Relaxed structures: BN

In BN, one N atom in 27 was replaced by C, O or Si. All runs used one cell of 54 atoms, in which the atoms and the lattice relaxed.

C substituting for N in BN (F-43m), 1 in 27, spin-polarized, relaxed in PBEsol (VASP):
{"group": "F-43m", "cell": {"a": 10.843}, "sites": [["B", "4d", 0.25, 0.25, 0.75], ["B", "16e", 0.0833, 0.0833, 0.4167], ["B", "16e", 0.084, 0.084, 0.084], ["B", "24g", 0.0833, 0.25, 0.25], ["B", "48h", 0.0833, 0.0833, 0.7501], ["C", "4a", 0, 0, 0], ["N", "16e", 0.1667, 0.1667, 0.3333], ["N", "16e", "1/6", "1/6", "2/3"], ["N", "24f", 0, 0, 0.3333], ["N", "48h", 0.0001, 0.1674, 0.8326]]}

O substituting for N in BN (F-43m), 1 in 27, spin-polarized, relaxed in PBEsol (VASP):
{"group": "F-43m", "cell": {"a": 10.835}, "sites": [["B", "4d", 0.25, 0.25, 0.75], ["B", "16e", 0.0832, 0.0832, 0.4168], ["B", "16e", 0.0881, 0.0881, 0.0881], ["B", "24g", 0.0839, 0.25, 0.25], ["B", "48h", 0.0833, 0.0833, 0.7497], ["N", "16e", 0.1666, 0.1666, 0.3334], ["N", "16e", 0.1666, 0.1666, 0.6666], ["N", "24f", 0, 0, 0.3334], ["N", "48h", 0.0001, 0.1664, 0.1664], ["O", "4a", 0, 0, 0]]}

Si substituting for N in BN (F-43m), 1 in 27, spin-polarized, relaxed in PBEsol (VASP):
{"group": "F-43m", "cell": {"a": 10.959}, "sites": [["B", "4d", 0.25, 0.25, 0.75], ["B", "16e", 0.0834, 0.0834, 0.4166], ["B", "16e", 0.0959, 0.0959, 0.0959], ["B", "24g", 0.0828, 0.25, 0.25], ["B", "48h", 0.0834, 0.0834, 0.7494], ["N", "16e", 0.1665, 0.1665, 0.3335], ["N", "16e", 0.1666, 0.1666, 0.6666], ["N", "24f", 0, 0, 0.3334], ["N", "48h", 0.0002, 0.1697, 0.1697], ["Si", "4a", 0, 0, 0]]}
